Computed properties of CuNiP (P-62m)

This crystal was modelled from CuCoP (P-62m; itself made from Ni2P by substitution) by replacing Co by Ni.

The geometry is from PBE (VASP, 500 eV cutoff) under symmetry constraints. Values from the machine-learned potential SevenNet-l3i5 follow a separate relaxation.

Computing times, on virtual CPUs of a shared server
Method | k-points | One run
PBE (VASP) | 6×6×11 | 2.3 min on 1 CPU
SevenNet-l3i5 | n/a | under 1 s on 1 CPU
One run is the wall time to compute the 9-atom cell from scratch, at fixed geometry with those k-points, plus any analysis of its bands, orbitals and charges, which differs between methods.

A machine-learned potential finds that this structure, once disturbed, distorts and gains at least 97 meV per atom. The density of states is a broadened average over interpolated bands, and can be 20% or more from the value at the Fermi level itself. The properties listed below are for a state with no moment on Ni. The formation energy's elemental references include orthorhombic P.

Property | PBE | SevenNet-l3i5
Formation energy (eV/atom) | −0.104 | −0.177
Volume per atom (Å³) | 11.85 | 11.67
Density of states at E_F (states/eV per atom) | 0.52 | n/a

It has no band gap in PBE.

At 0 K, SevenNet-l3i5 finds it unstable against strain.

{"space_group": "P-62m (No. 189)", "abc_angstrom": [6.541, 6.541, 2.88], "angles": [90, 90, 120], "sites": [["P", "2c", 0.3333, 0.6667, 0], ["P", "1b", 0, 0, 0.5], ["Ni", "3g", 0, 0.6271, 0.5], ["Cu", "3f", 0, 0.2941, 0]]}